Os2Rh5Cu (I4/mmm)

This crystal was built from Fe2Rh5Ni (I4/mmm) by replacing Ni by Cu, then replacing Fe by Os.

How was it computed?
We optimised the atoms and lattice with plane-wave PBEsol in Quantum ESPRESSO, keeping the symmetry. For comparison we relaxed it with the machine-learned potential PET-OMat-S.

Computing times, on virtual CPUs of a shared Intel Xeon server
Method | k-points | One run
PBEsol (Quantum ESPRESSO) | 6×6×4 | 5.1 min on 16 CPUs
r2SCAN (GPAW) | 6×6×4 | not given
mBEEF (VASP) | 6×6×4 | not given
PET-OMat-S | n/a | under 1 s on 1 CPU
PBEsol+DMFT (w2dynamics) | 10×10×10 | not given
One run is the wall time to compute the 16-atom cell from scratch, at fixed geometry with those k-points, plus any analysis of its bands, orbitals and charges, which differs between methods. DMFT's k-points and times are for primitive cells, which can have fewer atoms, and one run covers its bands and all the iterations of its loop.

The density of states is a broadened average over interpolated bands, and can be 20% or more from the value at the Fermi level itself.

Where are the atoms?
The crystal is tetragonal (I4/mmm). Its 16-atom cell in extended XYZ format, in Å:
16
Lattice="0 5.348 0 -5.348 0 0 0 0 7.5063" pbc="T T T"
Os 0 2.674 0
Os -2.674 0 0
Os -2.674 0 3.753
Os 0 2.674 3.753
Cu 0 0 0
Cu -2.674 2.674 3.753
Rh 0 0 3.753
Rh -4.011 1.337 1.877
Rh -1.337 1.337 1.877
Rh -4.011 1.337 5.63
Rh -4.011 4.011 1.877
Rh -2.674 2.674 0
Rh -1.337 4.011 5.63
Rh -4.011 4.011 5.63
Rh -1.337 4.011 1.877
Rh -1.337 1.337 5.63

What does the calculation predict?
Property | PBEsol | PET-OMat-S
Formation energy (eV/atom) | 0.182 | 0.179
Volume per atom (Å³) | 13.42 | 13.90
Bulk modulus (GPa) | n/a | 253
Density of states within 0.4 eV of E_F (states/eV per atom) | 1.29 | n/a

It has no band gap in PBEsol, and the states at the Fermi level are mainly Rh d and Os d. Dynamical mean-field theory (PBEsol+DMFT in w2dynamics; U = 9.4 eV and J = 0.98 eV on Cu d; U = 4.5 eV and J = 0.67 eV on Rh d) describes the paramagnet at 600 K. Such results depend on U and J. The paramagnet is a Fermi liquid. It has a mass enhancement of 1.1 and no large unscreened d moment.

What is known of its stability?
At 0 K, PET-OMat-S finds no imaginary vibration in a supercell of 64 atoms. In PBEsol it is unstable against its elements.